Relaxed structures: NaBBr4

In NaBBr4, every B atom was replaced by P or Ga. Each began in the structure of NaBBr4, and the atoms and the lattice relaxed within its symmetry.

NaBBr4 (Cmcm), unstable to distortion according to a learned potential, relaxed in PBE+D3(BJ) (VASP):
{"group": "Cmcm", "cell": {"a": 9.363, "b": 7.571, "c": 9.592}, "sites": [["B", "4c", 0, 0.1374, 0.75], ["Br", "8f", 0, 0.298, 0.5797], ["Br", "8g", 0.1757, 0.0173, 0.25], ["Na", "4c", 0, 0.3542, 0.25]]}

NaPBr4 (Cmcm), held on the lattice of NaBBr4, relaxed in PBE+D3(BJ) (VASP):
{"group": "Cmcm", "cell": {"a": 9.391, "b": 7.537, "c": 9.616}, "sites": [["Br", "8f", 0, 0.2814, 0.5367], ["Br", "8g", 0.1992, 0.092, 0.25], ["Na", "4c", 0, 0.4215, 0.25], ["P", "4c", 0, 0.0984, 0.75]]}
